Crystal record: GdFe2Ga2Al8 (Cmcm)

The starting structure is that of HoFe2Al10 (Cmcm), with Ho replaced by Gd, and the Al on one of its sites replaced by Ga.

VASP relaxed the atoms and the lattice in PBE+U, with PBE PAW potentials (Al, Fe_pv, Ga_d, Gd), a 520 eV cutoff, Gaussian smearing of 0.1 eV, U = 6 eV on Gd f and 4×4×3 k-points along the computed cell's own vectors. The spins are collinear and spin–orbit coupling is left out, so no moment has an orbital part. An atom's moment is the part within a sphere round it, so the atoms' moments needn't add up to the cell's. In a test, a search of spin orders like the one below ended with antiparallel spins for three in four known antiferromagnets, and with parallel ones for seven in eight ferromagnets.

Computing times, on virtual CPUs of a shared Intel Xeon server
Method | k-points | Work | Runs | Total CPU time
PBE+U (VASP) | 4×4×3 | 1 cell of 26 atoms, relaxed | 4 | 9 h
A total includes any relaxation, mostly from another method's geometry, and further runs for band edges, spin states, other properties or references, whose cells and meshes can differ.

The PBE+U formation energy is against the pure elements, each relaxed by the same method, and has no fitted corrections. In a test on known compounds, such values lay typically 0.05 eV per atom from measured enthalpies, and over 0.18 in one case of ten. It doesn't show whether the crystal is stable against other compounds.

The crystal is orthorhombic (Cmcm). Its 26-atom cell in extended XYZ format, in Å:
26
Lattice="4.4229 -5.0744 0 4.4229 5.0744 0 0 0 9.1184" pbc="T T T"
Al 4.423 -1.293 5.02
Al 4.423 1.293 4.098
Al 4.423 1.293 0.461
Al 4.423 -1.293 8.657
Al 2.048 0 4.559
Al 6.797 0 4.559
Al 6.797 0 0
Al 2.048 0 0
Al 4.423 -3.49 0.86
Al 4.423 3.49 8.258
Al 4.423 3.49 5.419
Al 4.423 -3.49 3.699
Al 6.436 -1.437 6.839
Al 2.41 1.437 2.28
Al 2.41 -1.437 6.839
Al 6.436 1.437 2.28
Fe 2.211 2.537 4.559
Fe 2.211 2.537 0
Fe 2.211 -2.537 0
Fe 2.211 -2.537 4.559
Ga 3.101 1.277 6.839
Ga 5.745 -1.277 2.28
Ga 5.745 1.277 6.839
Ga 3.101 -1.277 2.28
Gd 4.423 -3.812 6.839
Gd 4.423 3.812 2.28

Spin moments in μB, in the same order of atoms:
PBE+U: 0.00 0.00 0.00 0.00 0.00 0.00 0.00 0.00 0.00 0.00 0.00 0.00 0.00 0.00 0.00 0.00 −0.08 −0.08 −0.08 −0.08 0.00 0.00 0.00 0.00 6.92 6.92

Property | Method and value
Net spin moment of the 26-atom cell | PBE+U gives 14.12 μB
Formation energy | PBE+U gives −0.326 eV/atom
Volume | PBE+U gives 15.74 Å³ per atom

In PBE+U the state given has parallel spins, and no gap or one of under 0.1 eV. Its spins started with sizes of 3 μB on Fe and 7 μB on Gd. The crystal was first relaxed from a start with the spin of Gd opposed to those of the 3d metals, and two other patterns of signs were then tried at that geometry. The first state is the one given. The nearest other had antiparallel spins that cancel, and lay within 1 meV per atom of Gd of it, above or below. So small a difference leaves the true order open. The relaxation kept the symmetry of the atoms and their starting spins. Any distortions of under 0.02 Å were then averaged out.